Relaxed structures: ZrCoBi

In ZrCoBi, every Bi atom was replaced by P, As or Sb. Each began in the structure of ZrCoBi, and the atoms and the lattice relaxed within its symmetry.

ZrCoBi (F-43m), relaxed in WC (GPAW):
{"group": "F-43m", "cell": {"a": 6.146}, "sites": [["Bi", "4b", 0, 0, 0.5], ["Co", "4d", 0.25, 0.25, 0.75], ["Zr", "4a", 0, 0, 0]]}

ZrCoP (F-43m), relaxed in WC (GPAW):
{"group": "F-43m", "cell": {"a": 5.647}, "sites": [["Co", "4c", 0.25, 0.25, 0.25], ["P", "4b", 0, 0, 0.5], ["Zr", "4a", 0, 0, 0]]}

ZrCoAs (F-43m), relaxed in WC (GPAW):
{"group": "F-43m", "cell": {"a": 5.777}, "sites": [["As", "4b", 0, 0, 0.5], ["Co", "4d", 0.25, 0.25, 0.75], ["Zr", "4a", 0, 0, 0]]}

ZrCoSb (F-43m), relaxed in WC (GPAW):
{"group": "F-43m", "cell": {"a": 6.026}, "sites": [["Co", "4d", 0.25, 0.25, 0.75], ["Sb", "4b", 0, 0, 0.5], ["Zr", "4a", 0, 0, 0]]}

ZrCoSb (F-43m), held on the lattice of ZrCoBi, spin-polarized, relaxed in PBE (VASP):
{"group": "F-43m", "cell": {"a": 6.223}, "sites": [["Co", "4d", 0.25, 0.25, 0.75], ["Sb", "4b", 0, 0, 0.5], ["Zr", "4a", 0, 0, 0]]}

ZrCoSb (F-43m), held on the lattice of ZrCoBi, spin-polarized, relaxed in WC (GPAW):
{"group": "F-43m", "cell": {"a": 6.146}, "sites": [["Co", "4d", 0.25, 0.25, 0.75], ["Sb", "4b", 0, 0, 0.5], ["Zr", "4a", 0, 0, 0]]}
